Relaxed structures: GeO2

Films of GeO2 with (100) faces were cut to different thicknesses. Each has the bulk's composition, and bare surfaces. The in-plane lattice was held at the bulk's, and all atoms relaxed.

The (100) surface of GeO2 (P42/mnm), 6.6 Å film, relaxed in PBEsol:
9
Lattice="4.428 0 0 0 2.8842 0 0 0 19.1433" pbc="T T F"
O 2.834 0 6.395
Ge 2.291 1.442 7.367
O 1.187 0 8.115
O 3.487 1.442 8.778
Ge 0 0 9.572
O 0.941 1.442 10.366
O 3.241 0 11.029
Ge 2.137 1.442 11.776
O 1.594 0 12.748

The (100) surface of GeO2 (P42/mnm), 8.9 Å film, relaxed in PBEsol:
12
Lattice="4.428 0 0 0 2.8842 0 0 0 21.3573" pbc="T T F"
O 2.891 0 6.384
Ge 2.356 1.442 7.361
O 1.262 0 8.122
O 3.558 1.442 8.763
Ge 0.067 0 9.567
O 0.935 1.442 10.405
O 3.149 0 10.952
Ge 2.281 1.442 11.79
O 1.344 0 12.595
O 3.476 1.442 13.236
Ge 0.142 0 13.996
O 0.677 1.442 14.973
